Orthorhombic Sc2TaNbO8 from first principles

Sc2TaNbO8 was modelled from Al2TaNbO8 (Pnc2; itself made from AlTaO4 by substitution) by replacing Al by Sc.

How was it computed?
We optimised the atoms and lattice with plane-wave PBEsol in VASP, keeping the symmetry. For comparison we relaxed it with the machine-learned potential MACE-MPA-0.

Computing times, on virtual CPUs of a shared server
Method | k-points | One run
PBEsol (VASP) | 7×7×3 | 2.6 min on 8 CPUs
MACE-MPA-0 | n/a | 1 s on 1 CPU
One run is the wall time to compute the 24-atom cell from scratch, at fixed geometry with those k-points, plus any analysis of its bands, orbitals and charges, which differs between methods.

A review of the runs doubts the harmonic-mean electron mass from LDA (SIESTA), as the result may have an error that comes from the set-up or the analysis.

Where are the atoms?
Orthorhombic, Pnc2 (No. 30), with a = 5.011 Å, b = 4.518 Å, c = 12.140 Å
O 4c (0.343, 0.250, 0.0636), 4c (0.155, 0.750, 0.4353), 4c (0.185, 0.733, 0.1961), 4c (0.316, 0.232, 0.3033)
Sc 2a (0, 0, 0.5724), 2b (1/2, 0, 0.4295)
Nb 2a (0, 0, 0.8281)
Ta 2b (1/2, 0, 0.1733)

Sc has 6 O at 2.05 to 2.16 Å; Ta has 6 O at 1.91 to 2.11 Å; Nb has 6 O at 1.89 to 2.13 Å.

What does the calculation predict?
Property | PBEsol | MACE-MPA-0
Band gap (eV) | 2.95 | n/a
Formation energy (eV/atom) | −3.163 | −3.208
Volume per atom (Å³) | 11.45 | 11.89
Bulk modulus (GPa) | n/a | 186
Harmonic-mean electron mass (m_e) | 1.540 | n/a

In PBEsol the gap is indirect; the valence edge is mainly O p; the conduction edge is mainly Nb d and Sc d. Local-orbital LDA in the program SIESTA disagrees on the harmonic-mean electron mass, giving 1.046 m_e.

What is known of its stability?
At 0 K, MACE-MPA-0 finds no imaginary vibration at the zone centre.